Crystal record: CdBe4S5 (R3m)

CdBe4S5 was derived from CdZn4S5 (R3m; itself made from ZnS by substitution) by replacing Zn by Be.

The geometry is from PBEsol (VASP, 500 eV cutoff) under symmetry constraints. Values from the machine-learned potential PET-MAD-S 1.6 follow a separate relaxation.

Computing times, on virtual CPUs of a shared server
Method | k-points | One run
PBEsol (VASP) | 9×9×9 | 3 min on 2 CPUs
PET-MAD-S 1.6 | n/a | under 1 s on 1 CPU
One run is the wall time to compute the 10-atom cell from scratch, at fixed geometry with those k-points, plus any analysis of its bands, orbitals and charges, which differs between methods.

The formation energy's elemental references include the S8 molecule.

Property | Method and value
Band gap (eV) | PBEsol gives 1.85
Formation energy (eV/atom) | PBEsol gives −0.910, PET-MAD-S 1.6 gives −1.071
Volume per atom (Å³) | PBEsol gives 16.01, PET-MAD-S 1.6 gives 16.34
Bulk modulus (GPa) | PET-MAD-S 1.6 gives 83
Harmonic-mean electron mass (m_e) | PBEsol gives 0.585
Harmonic-mean hole mass (m_e) | PBEsol gives 0.71

In PBEsol the gap is direct; the valence edge is mainly S p; the conduction edge is mainly S p, S s and Cd s.

At 0 K, PET-MAD-S 1.6 finds no imaginary vibration in a supercell of 40 atoms.

The crystal is trigonal (R3m). Its primitive cell in POSCAR format:
CdBe4S5
1.0
0 3.0539 -1.7632
0 0 -3.5264
-14.8702 -1.018 1.7632
S Be Cd
5 4 1
Direct
0.3116 0.3116 0.9347
0.9159 0.9159 0.7477
0.5207 0.5207 0.562
0.7919 0.7919 0.3756
0.0396 0.0396 0.1187
0.2646 0.2646 0.7938
0.8692 0.8692 0.6076
0.4737 0.4737 0.421
0.9933 0.9933 0.9798
0.7363 0.7363 0.209

Be has 4 S at 2.07 to 2.15 Å; Cd has 4 S at 2.44 to 2.48 Å.